Computed properties of WTaPd4 (P4/mmm)

WTaPd4 was modelled from WMoPd4 (P4/mmm) by replacing Mo by Ta.

PBEsol: plane-wave DFT, gave the structure
PET-OMAD-S: machine-learned potential, relaxed for itself

Computing times, on virtual CPUs of a shared AMD EPYC server
Method | k-points | One run
PBEsol | 14×14×3 | 22 s on 1 CPU
r2SCAN | 14×14×3 | 49 s on 1 CPU
HSE06 | 11×11×3 | 39 s on 4 CPUs
HISS | 11×11×3 | 37 s on 4 CPUs
PET-OMAD-S | n/a | under 1 s on 1 CPU
PBEsol+DMFT (w2dynamics) | 18×18×4 | not given
One run is the wall time to compute the 6-atom cell from scratch, at fixed geometry with those k-points, plus any analysis of its bands, orbitals and charges, which differs between methods. DMFT's k-points and times are for primitive cells, which can have fewer atoms, and one run covers its bands and all the iterations of its loop.

The plasma energy is the unscreened one, from the bands' slopes on the Fermi surface, which was sampled on a fine grid of its own, and not on the k-mesh. It is not the plasmon's energy, which is shifted by transitions between bands. Among metals that have been measured, Drude fits to optical data mostly come within 10% of such values for simple and noble metals. They are up to about 40% lower for transition metals and their compounds, and lower still for strongly correlated ones. The mean over directions is a root mean square. Spin-orbit coupling can matter with Ta and W: in tests on metals with 5d elements, it lowered the plasma energy by 5% typically and 17% at most. The resistivity is only the part that phonons cause in a perfect, ordered crystal, by the Boltzmann equation with harmonic phonons and no thermal expansion. In tests, half of 74 compounds measured 1.1 to 2 times r2SCAN's value, or 1.2 to 2.1 times PBEsol's, in part from their defects. A quarter measured more, carbides often several times as much, and a few about a third less than was computed. Spin-orbit coupling is left out, and can matter with Ta or W: in tests with Ta, W, Re, Ir and Pt, leaving it out put the resistivity 4 to 36% low. The mean over directions is the inverse of the mean conductivity, and is near a polycrystal's value.

The crystal is tetragonal (P4/mmm). Its primitive cell in POSCAR format:
WTaPd4
1.0
2.7766 0 0
0 2.7766 0
0 0 11.7289
Ta Pd W
1 4 1
Direct
0.5 0.5 0.5
0 0 0.3341
0 0 0.6659
0.5 0.5 0.1608
0.5 0.5 0.8392
0 0 0

At 0 K, PBEsol finds no imaginary vibration in a supercell of 300 atoms.

Property | PBEsol | PET-OMAD-S
Formation energy (eV/atom) | −0.220 | −0.220
Volume per atom (Å³) | 15.07 | 15.12
Resistivity from phonons at 300 K (mean over directions), in μΩ cm | 11.8 | n/a
Drude plasma energy (mean over directions), in eV | 6.20 | n/a

It has no band gap in PBEsol, and the states at the Fermi level are mainly Pd d and W d. It has none in HSE06 or HISS either. r2SCAN in a DFT program disagrees on the resistivity from phonons at 300 K (mean over directions), giving 14.9 μΩ cm. Dynamical mean-field theory (PBEsol+DMFT in w2dynamics; U = 5.1 eV and J = 0.7 eV on Pd d) describes the paramagnet at 600 K. Such results depend on U and J. The paramagnet is a Fermi liquid. It has a mass enhancement of 1.0 and no large unscreened d moment.